Relaxed structures: Sn3MgO4

Biaxial strain was applied to a sheet of Sn3MgO4 in its plane. Positive strain is tensile. Only the atoms relaxed in the strained cells.

A sheet of Sn3MgO4, relaxed in PBEsol (GPAW) (doubtful):
8
Lattice="7.4794 0 0 0 3.8997 0 0 0 15.3658" pbc="T T F"
Sn 1.98 1.95 6.504
Sn 5.5 1.95 6.504
O 0 1.95 7.545
O 1.951 0 7.614
O 5.528 0 7.614
O 3.74 1.95 7.816
Mg 0 0 7.973
Sn 3.74 0 8.871

A sheet of Sn3MgO4, -0.75% biaxial strain in its plane, relaxed in PBEsol (GPAW) (doubtful):
8
Lattice="7.4166 0 0 0 3.8736 0 0 0 15.3658" pbc="T T F"
Sn 1.966 1.937 6.493
Sn 5.451 1.937 6.493
O 0 1.937 7.544
O 1.94 0 7.61
O 5.477 0 7.61
O 3.708 1.937 7.823
Mg 0 0 7.987
Sn 3.708 0 8.881

A sheet of Sn3MgO4, +0.75% biaxial strain in its plane, relaxed in PBEsol (GPAW) (doubtful):
8
Lattice="7.5287 0 0 0 3.9322 0 0 0 15.3658" pbc="T T F"
Sn 1.988 1.966 6.515
Sn 5.54 1.966 6.515
O 1.961 0 7.613
O 5.568 0 7.613
O 0 1.966 7.555
O 3.764 1.966 7.811
Mg 0 0 7.961
Sn 3.764 0 8.859

A sheet of Sn3MgO4, +1.5% biaxial strain in its plane, relaxed in PBEsol (GPAW) (doubtful):
8
Lattice="7.5848 0 0 0 3.9614 0 0 0 15.3658" pbc="T T F"
Sn 1.999 1.981 6.526
Sn 5.586 1.981 6.526
O 1.971 0 7.615
O 5.614 0 7.615
O 0 1.981 7.562
O 3.792 1.981 7.804
Mg 0 0 7.95
Sn 3.792 0 8.846
